Relaxed structures: CuCNS

In CuCNS, every S atom was replaced by Se or Te. Each began in the structure of CuCNS, and the atoms and the lattice relaxed within its symmetry.

CuCNS (R3m), relaxed in PBEsol+D3(BJ) (GPAW):
{"group": "R3m", "cell": {"a": 3.707, "c": 16.318}, "sites": [["C", "3a", 0, 0, 0.8129], ["Cu", "3a", 0, 0, 0.9991], ["N", "3a", 0, 0, 0.8846], ["S", "3a", 0, 0, 0.7111]]}

CuCNS (R3m), relaxed in vdW-DF-cx (SIESTA):
{"group": "R3m", "cell": {"a": 3.782, "c": 16.591}, "sites": [["C", "3a", 0, 0, 0.187], ["Cu", "3a", 0, 0, 0.0017], ["N", "3a", 0, 0, 0.1146], ["S", "3a", 0, 0, 0.2889]]}

CuCNSe (R3m), relaxed in r2SCAN (VASP):
{"group": "R3m", "cell": {"a": 4.014, "c": 16.811}, "sites": [["C", "3a", 0, 0, 0.1837], ["Cu", "3a", 0, 0, 0.0022], ["N", "3a", 0, 0, 0.1143], ["Se", "3a", 0, 0, 0.2921]]}

CuCNSe (R3m), relaxed in vdW-DF-cx (SIESTA):
{"group": "R3m", "cell": {"a": 4.038, "c": 17.076}, "sites": [["C", "3a", 0, 0, 0.1833], ["Cu", "3a", 0, 0, 0.0037], ["N", "3a", 0, 0, 0.1131], ["Se", "3a", 0, 0, 0.2922]]}

CuCNTe (R3m), relaxed in r2SCAN (VASP) (doubtful: two programs disagree under PBEsol):
{"group": "R3m", "cell": {"a": 4.306, "c": 17.39}, "sites": [["C", "3a", 0, 0, 0.8205], ["Cu", "3a", 0, 0, 0.9969], ["N", "3a", 0, 0, 0.8876], ["Te", "3a", 0, 0, 0.7028]]}

CuCNTe (R3m), relaxed in PBEsol+D3(BJ) (GPAW):
{"group": "R3m", "cell": {"a": 4.2, "c": 17.27}, "sites": [["C", "3a", 0, 0, 0.8203], ["Cu", "3a", 0, 0, 0.9969], ["N", "3a", 0, 0, 0.888], ["Te", "3a", 0, 0, 0.7026]]}

CuCNTe (R3m), relaxed in vdW-DF-cx (SIESTA):
{"group": "R3m", "cell": {"a": 4.329, "c": 17.608}, "sites": [["C", "3a", 0, 0, 0.8207], ["Cu", "3a", 0, 0, 0.9955], ["N", "3a", 0, 0, 0.8888], ["Te", "3a", 0, 0, 0.7027]]}

CuCNSe (R3m), held on the lattice of CuCNS, relaxed in r2SCAN (VASP):
{"group": "R3m", "cell": {"a": 3.786, "c": 16.38}, "sites": [["C", "3a", 0, 0, 0.8159], ["Cu", "3a", 0, 0, 0.9984], ["N", "3a", 0, 0, 0.8868], ["Se", "3a", 0, 0, 0.7066]]}

CuCNSe (R3m), held on the lattice of CuCNS, relaxed in vdW-DF-cx (SIESTA):
{"group": "R3m", "cell": {"a": 3.782, "c": 16.591}, "sites": [["C", "3a", 0, 0, 0.8162], ["Cu", "3a", 0, 0, 0.9968], ["N", "3a", 0, 0, 0.8879], ["Se", "3a", 0, 0, 0.7068]]}
